Relaxed structures: SrAgBi

Films of SrAgBi with (11-20) faces were cut to different thicknesses. Each has the bulk's composition, and bare surfaces. The in-plane lattice was held at the bulk's, and all atoms relaxed.

SrAgBi (P63mc), relaxed in PBEsol:
{"group": "P6_3mc", "cell": {"a": 4.891, "c": 8.15}, "sites": [["Ag", "2b", "1/3", "2/3", 0.2059], ["Bi", "2b", "1/3", "2/3", 0.78], ["Sr", "2a", 0, 0, 0.0017]]}

The (11-20) surface of SrAgBi (P63mc), 4.9 Å film, relaxed in PBEsol:
12
Lattice="8.1503 0 0 0 8.4717 0 0 0 15.4456" pbc="T T F"
Bi 1.724 1.461 6.41
Bi 5.799 7.011 6.41
Ag 6.557 1.322 6.659
Sr 4.046 4.238 6.667
Sr 8.121 4.233 6.667
Ag 2.482 7.15 6.659
Sr 4.046 0.002 8.778
Ag 2.482 2.914 8.787
Ag 6.557 5.558 8.787
Sr 8.121 8.469 8.778
Bi 5.799 2.775 9.035
Bi 1.724 5.697 9.035

The (11-20) surface of SrAgBi (P63mc), 7.3 Å film, relaxed in PBEsol:
18
Lattice="8.1503 0 0 0 8.4717 0 0 0 17.8912" pbc="T T F"
Bi 1.61 1.501 6.276
Bi 5.685 6.971 6.276
Ag 6.892 1.094 6.58
Ag 2.816 7.378 6.58
Sr 3.959 4.014 6.71
Sr 8.034 4.458 6.71
Sr 4.159 0.284 8.946
Ag 1.695 2.635 8.946
Bi 6.208 2.841 8.946
Bi 2.132 5.631 8.946
Ag 5.77 5.837 8.946
Sr 0.084 8.187 8.946
Sr 3.959 4.014 11.181
Sr 8.034 4.458 11.181
Ag 6.892 1.094 11.312
Ag 2.816 7.378 11.312
Bi 1.61 1.501 11.616
Bi 5.685 6.971 11.616

The (11-20) surface of SrAgBi (P63mc), 9.8 Å film, relaxed in PBEsol:
24
Lattice="8.1503 0 0 0 8.4717 0 0 0 20.3368" pbc="T T F"
Bi 1.672 1.497 6.318
Bi 5.747 6.975 6.318
Ag 6.948 1.087 6.544
Ag 2.873 7.384 6.544
Sr 3.961 4.117 6.699
Sr 8.036 4.355 6.699
Ag 1.955 2.739 8.898
Bi 6.046 2.792 8.861
Bi 1.971 5.68 8.861
Ag 6.03 5.733 8.898
Sr 4.073 0.085 9.048
Sr 8.148 8.386 9.048
Sr 8.148 4.151 11.289
Sr 4.073 4.321 11.289
Ag 6.03 1.497 11.439
Ag 1.955 6.975 11.439
Bi 1.971 1.444 11.476
Bi 6.046 7.028 11.476
Sr 8.036 0.119 13.638
Sr 3.961 8.352 13.638
Ag 2.873 3.148 13.793
Ag 6.948 5.323 13.793
Bi 5.747 2.739 14.019
Bi 1.672 5.733 14.019
